Tetragonal ScZr2NbO8 from first principles

ScZr2NbO8 was built from LaZr2NbO8 (I-4; itself made from HfGeO4 by substitution) by replacing La by Sc.

Our DFT code relaxed the cell in HSE06, with our DFT code's soft PAW datasets, plane waves to 420 eV, Gaussian smearing of 0.02 eV. A copy was also relaxed with r2SCAN (our DFT code) and the machine-learned potential SevenNet-0+D3(BJ).

Computing times, on virtual CPUs of a shared AMD EPYC server
Method | k-points | One run
HSE06 (our DFT code) | 7×7×7 | 81 s on 6 CPUs
r2SCAN (our DFT code) | 7×7×7 | 94 s on 1 CPU
r2SCAN (our DFT code, second run) | 7×7×7 | 52 s on 1 CPU
mBEEF (VASP) | 7×7×7 | not given
r2SCANh (our DFT code) | 4×4×4 | 63 s on 2 CPUs
G0W0@r2SCAN (VASP) | 4×4×4 | not given
SevenNet-0+D3(BJ) | n/a | under 1 s on 1 CPU
One run is the wall time to compute the 12-atom cell from scratch, at fixed geometry with those k-points, plus any analysis of its bands, orbitals and charges, which differs between methods.

The crystal is tetragonal (I-4). Its primitive cell in POSCAR format:
ScZr2NbO8
1.0
-2.521 2.521 5.1957
2.521 -2.521 5.1957
2.521 2.521 -5.1957
O Zr Nb Sc
8 2 1 1
Direct
0.0617 0.6316 0.9967
0.8162 0.3679 0.9961
0.3718 0.8201 0.0039
0.635 0.065 0.0033
0.1799 0.1838 0.5517
0.3684 0.365 0.43
0.935 0.9383 0.57
0.6321 0.6282 0.4483
0 0 0
0.75 0.25 0.5
0.5 0.5 0
0.25 0.75 0.5

Zr has 8 O at 2.06 to 2.41 Å; Sc has 8 O at 2.08 to 2.43 Å; Nb has 4 O at 1.87 Å.

Property | HSE06 | r2SCAN | SevenNet-0+D3(BJ)
Band gap (eV) | 4.83 | 3.65 | n/a
Formation energy (eV/atom) | −3.366 | −3.518 | −3.229
Volume per atom (Å³) | 11.01 | 11.11 | 11.24
Harmonic-mean electron mass (m_e) | n/a | 1.753 | n/a
Harmonic-mean hole mass (m_e) | n/a | 1.86 | n/a
Highest TO phonon at Γ (cm⁻¹) | n/a | n/a | 762

In HSE06 the gap is indirect.

At 0 K, PBEsol in our DFT code finds it unstable, with imaginary vibration at the zone centre (down to 45i cm⁻¹).